Relaxed structures: MgSiO3

Biaxial strain was applied to MgSiO3 in the (001) plane. Positive strain is tensile. The atoms and the rest of the lattice relaxed, so that the only stress is the imposed one.

MgSiO3 (C2/c), relaxed in r2SCAN (VASP):
{"group": "C2/c", "cell": {"a": 10.065, "b": 8.7, "c": 5.304, "beta": 112.55}, "sites": [["Mg", "4e", 0, 0.0973, 0.75], ["Mg", "4e", 0, 0.262, 0.25], ["O", "8f", 0.1181, 0.093, 0.1649], ["O", "8f", 0.1219, 0.2518, 0.6581], ["O", "8f", 0.1512, 0.4696, 0.3805], ["Si", "8f", 0.2081, 0.4096, 0.7031]]}

MgSiO3 (C2/c), relaxed in PW91 (VASP):
{"group": "C2/c", "cell": {"a": 10.165, "b": 8.818, "c": 5.36, "beta": 112.68}, "sites": [["Mg", "4e", 0, 0.0994, 0.75], ["Mg", "4e", 0, 0.2608, 0.25], ["O", "8f", 0.1181, 0.0929, 0.1641], ["O", "8f", 0.1209, 0.2537, 0.656], ["O", "8f", 0.1518, 0.4699, 0.3804], ["Si", "8f", 0.2081, 0.4101, 0.7025]]}

MgSiO3 (C2/c), -3% biaxial strain in the (001) plane, relaxed in r2SCAN (VASP):
{"group": "C2/c", "cell": {"a": 9.764, "b": 8.44, "c": 5.353, "beta": 110.56}, "sites": [["Mg", "4e", 0, 0.0906, 0.75], ["Mg", "4e", 0, 0.2693, 0.25], ["O", "8f", 0.1177, 0.0961, 0.1591], ["O", "8f", 0.1247, 0.242, 0.6512], ["O", "8f", 0.1456, 0.4851, 0.411], ["Si", "8f", 0.2069, 0.4069, 0.716]]}

MgSiO3 (C2/c), -3% biaxial strain in the (001) plane, relaxed in PBE (Quantum ESPRESSO):
{"group": "C2/c", "cell": {"a": 9.863, "b": 8.569, "c": 5.41, "beta": 110.75}, "sites": [["Mg", "4e", 0, 0.0927, 0.75], ["Mg", "4e", 0, 0.2684, 0.25], ["O", "8f", 0.1178, 0.0953, 0.1603], ["O", "8f", 0.1235, 0.2451, 0.6504], ["O", "8f", 0.1468, 0.483, 0.4066], ["Si", "8f", 0.207, 0.4079, 0.7132]]}

MgSiO3 (C2/c), -3% biaxial strain in the (001) plane, relaxed in PW91 (VASP):
{"group": "C2/c", "cell": {"a": 9.862, "b": 8.554, "c": 5.407, "beta": 110.77}, "sites": [["Mg", "4e", 0, 0.0924, 0.75], ["Mg", "4e", 0, 0.268, 0.25], ["O", "8f", 0.1176, 0.0953, 0.16], ["O", "8f", 0.1234, 0.2444, 0.6505], ["O", "8f", 0.1465, 0.4826, 0.406], ["Si", "8f", 0.2069, 0.4077, 0.7132]]}

MgSiO3 (C2/c), -1.5% biaxial strain in the (001) plane, relaxed in r2SCAN (VASP):
{"group": "C2/c", "cell": {"a": 9.915, "b": 8.571, "c": 5.329, "beta": 111.63}, "sites": [["Mg", "4e", 0, 0.0938, 0.75], ["Mg", "4e", 0, 0.2654, 0.25], ["O", "8f", 0.1178, 0.0942, 0.1627], ["O", "8f", 0.123, 0.2471, 0.6557], ["O", "8f", 0.1488, 0.4755, 0.3932], ["Si", "8f", 0.2076, 0.4083, 0.7086]]}

MgSiO3 (C2/c), -1.5% biaxial strain in the (001) plane, relaxed in PBE (Quantum ESPRESSO):
{"group": "C2/c", "cell": {"a": 10.016, "b": 8.702, "c": 5.387, "beta": 111.75}, "sites": [["Mg", "4e", 0, 0.096, 0.75], ["Mg", "4e", 0, 0.2648, 0.25], ["O", "8f", 0.1179, 0.0938, 0.1629], ["O", "8f", 0.1221, 0.2499, 0.654], ["O", "8f", 0.1497, 0.4753, 0.392], ["Si", "8f", 0.2077, 0.4092, 0.7072]]}

MgSiO3 (C2/c), -1.5% biaxial strain in the (001) plane, relaxed in PW91 (VASP):
{"group": "C2/c", "cell": {"a": 10.014, "b": 8.686, "c": 5.383, "beta": 111.79}, "sites": [["Mg", "4e", 0, 0.0957, 0.75], ["Mg", "4e", 0, 0.2644, 0.25], ["O", "8f", 0.1177, 0.0938, 0.1627], ["O", "8f", 0.1219, 0.2492, 0.6542], ["O", "8f", 0.1495, 0.4746, 0.3909], ["Si", "8f", 0.2076, 0.409, 0.7069]]}

MgSiO3 (C2/c), +1.5% biaxial strain in the (001) plane, relaxed in r2SCAN (VASP):
{"group": "C2/c", "cell": {"a": 10.216, "b": 8.832, "c": 5.284, "beta": 113.37}, "sites": [["Mg", "4e", 0, 0.1013, 0.75], ["Mg", "4e", 0, 0.2585, 0.25], ["O", "8f", 0.1186, 0.0926, 0.1656], ["O", "8f", 0.1214, 0.2558, 0.6592], ["O", "8f", 0.1532, 0.4668, 0.3727], ["Si", "8f", 0.2084, 0.4106, 0.6997]]}

MgSiO3 (C2/c), +1.5% biaxial strain in the (001) plane, relaxed in PW91 (VASP):
{"group": "C2/c", "cell": {"a": 10.319, "b": 8.951, "c": 5.344, "beta": 113.49}, "sites": [["Mg", "4e", 0, 0.1038, 0.75], ["Mg", "4e", 0, 0.2573, 0.25], ["O", "8f", 0.1185, 0.0931, 0.164], ["O", "8f", 0.1205, 0.2574, 0.6565], ["O", "8f", 0.154, 0.4679, 0.3745], ["Si", "8f", 0.2086, 0.411, 0.6999]]}

MgSiO3 (C2/c), +3% biaxial strain in the (001) plane, relaxed in r2SCAN (VASP):
{"group": "C2/c", "cell": {"a": 10.367, "b": 8.962, "c": 5.274, "beta": 114.12}, "sites": [["Mg", "4e", 0, 0.1062, 0.75], ["Mg", "4e", 0, 0.2547, 0.25], ["O", "8f", 0.1192, 0.0932, 0.1648], ["O", "8f", 0.1211, 0.2592, 0.6588], ["O", "8f", 0.1553, 0.466, 0.3689], ["Si", "8f", 0.2088, 0.4113, 0.6978]]}

MgSiO3 (C2/c), +3% biaxial strain in the (001) plane, relaxed in PBE (Quantum ESPRESSO):
{"group": "C2/c", "cell": {"a": 10.473, "b": 9.099, "c": 5.345, "beta": 114.19}, "sites": [["Mg", "4e", 0, 0.11, 0.75], ["Mg", "4e", 0, 0.2538, 0.25], ["O", "8f", 0.1192, 0.0944, 0.1624], ["O", "8f", 0.1205, 0.2614, 0.6556], ["O", "8f", 0.1568, 0.4685, 0.3739], ["Si", "8f", 0.2092, 0.4118, 0.6992]]}

MgSiO3 (C2/c), +3% biaxial strain in the (001) plane, relaxed in PW91 (VASP):
{"group": "C2/c", "cell": {"a": 10.471, "b": 9.083, "c": 5.341, "beta": 114.25}, "sites": [["Mg", "4e", 0, 0.11, 0.75], ["Mg", "4e", 0, 0.253, 0.25], ["O", "8f", 0.119, 0.0944, 0.1621], ["O", "8f", 0.1202, 0.2608, 0.6555], ["O", "8f", 0.1564, 0.468, 0.3728], ["Si", "8f", 0.2091, 0.4116, 0.6989]]}

MgSiO3 (C2/c), +3% biaxial strain in the (001) plane, other dimensions held, relaxed in r2SCAN (VASP):
{"group": "C2/c", "cell": {"a": 10.367, "b": 8.962, "c": 5.327, "beta": 113.17}, "sites": [["Mg", "4e", 0, 0.1067, 0.75], ["Mg", "4e", 0, 0.2556, 0.25], ["O", "8f", 0.1193, 0.0951, 0.1626], ["O", "8f", 0.1205, 0.2587, 0.654], ["O", "8f", 0.1571, 0.471, 0.3807], ["Si", "8f", 0.2095, 0.4106, 0.7014]]}

MgSiO3 (C2/c), +3% biaxial strain in the (001) plane, other dimensions held, relaxed in PBE (Quantum ESPRESSO):
{"group": "C2/c", "cell": {"a": 10.473, "b": 9.099, "c": 5.388, "beta": 113.24}, "sites": [["Mg", "4e", 0, 0.1106, 0.75], ["Mg", "4e", 0, 0.2547, 0.25], ["O", "8f", 0.1194, 0.0963, 0.1606], ["O", "8f", 0.1199, 0.2611, 0.6513], ["O", "8f", 0.1584, 0.4729, 0.3843], ["Si", "8f", 0.2099, 0.4111, 0.7025]]}

MgSiO3 (C2/c), +3% biaxial strain in the (001) plane, other dimensions held, relaxed in PW91 (VASP):
{"group": "C2/c", "cell": {"a": 10.471, "b": 9.083, "c": 5.384, "beta": 113.29}, "sites": [["Mg", "4e", 0, 0.1105, 0.75], ["Mg", "4e", 0, 0.2539, 0.25], ["O", "8f", 0.1192, 0.0962, 0.1602], ["O", "8f", 0.1197, 0.2605, 0.6512], ["O", "8f", 0.1581, 0.4724, 0.3833], ["Si", "8f", 0.2098, 0.4109, 0.7022]]}
